Relaxed structures: GaAl2N3

A uniaxial stress strained GaAl2N3 along [001]. Positive strain is tensile. The atoms and the rest of the lattice relaxed, so that the only stress is the imposed one.

GaAl2N3 (Imm2), -0.75% uniaxial strain along [001], relaxed in r2SCAN (VASP):
{"group": "Imm2", "cell": {"a": 3.13, "b": 9.389, "c": 4.376}, "sites": [["Al", "4d", 0, 0.1676, 0.0003], ["Ga", "2b", 0, 0.5, 0.9995], ["N", "2a", 0, 0, 0.764], ["N", "4d", 0, 0.3289, 0.7429]]}

GaAl2N3 (Imm2), -0.75% uniaxial strain along [001], relaxed in PBEsol (Quantum ESPRESSO):
{"group": "Imm2", "cell": {"a": 3.133, "b": 9.397, "c": 4.38}, "sites": [["Al", "4d", 0, 0.1675, 0.9997], ["Ga", "2b", 0, 0.5, 0.0003], ["N", "2a", 0, 0, 0.2376], ["N", "4d", 0, 0.3295, 0.2564]]}

GaAl2N3 (Imm2), +0.75% uniaxial strain along [001], relaxed in r2SCAN (VASP):
{"group": "Imm2", "cell": {"a": 3.113, "b": 9.34, "c": 4.442}, "sites": [["Al", "4d", 0, 0.1676, 0.0003], ["Ga", "2b", 0, 0.5, 0.9996], ["N", "2a", 0, 0, 0.7637], ["N", "4d", 0, 0.3289, 0.7431]]}

GaAl2N3 (Imm2), +0.75% uniaxial strain along [001], relaxed in PBEsol (Quantum ESPRESSO):
{"group": "Imm2", "cell": {"a": 3.117, "b": 9.348, "c": 4.446}, "sites": [["Al", "4d", 0, 0.1676, 0.9997], ["Ga", "2b", 0, 0.5, 0.0002], ["N", "2a", 0, 0, 0.2379], ["N", "4d", 0, 0.3295, 0.2562]]}

GaAl2N3 (Imm2), +1.5% uniaxial strain along [001], relaxed in r2SCAN (VASP):
{"group": "Imm2", "cell": {"a": 3.106, "b": 9.317, "c": 4.475}, "sites": [["Al", "4d", 0, 0.1677, 0.0002], ["Ga", "2b", 0, 0.5, 0.9997], ["N", "2a", 0, 0, 0.7636], ["N", "4d", 0, 0.3289, 0.7432]]}

GaAl2N3 (Imm2), +1.5% uniaxial strain along [001], relaxed in PBEsol (Quantum ESPRESSO):
{"group": "Imm2", "cell": {"a": 3.109, "b": 9.324, "c": 4.479}, "sites": [["Al", "4d", 0, 0.1676, 0.9998], ["Ga", "2b", 0, 0.5, 0.0002], ["N", "2a", 0, 0, 0.2381], ["N", "4d", 0, 0.3294, 0.2561]]}

GaAl2N3 (Imm2), +1.5% uniaxial strain along [001], other dimensions held, relaxed in r2SCAN (VASP):
{"group": "Imm2", "cell": {"a": 3.122, "b": 9.364, "c": 4.475}, "sites": [["Al", "4d", 0, 0.1677, 0.0002], ["Ga", "2b", 0, 0.5, 0.9997], ["N", "2a", 0, 0, 0.7636], ["N", "4d", 0, 0.3289, 0.7431]]}

GaAl2N3 (Imm2), +1.5% uniaxial strain along [001], other dimensions held, relaxed in PBEsol (Quantum ESPRESSO):
{"group": "Imm2", "cell": {"a": 3.125, "b": 9.372, "c": 4.479}, "sites": [["Al", "4d", 0, 0.1676, 0.9998], ["Ga", "2b", 0, 0.5, 0.0002], ["N", "2a", 0, 0, 0.238], ["N", "4d", 0, 0.3294, 0.2561]]}
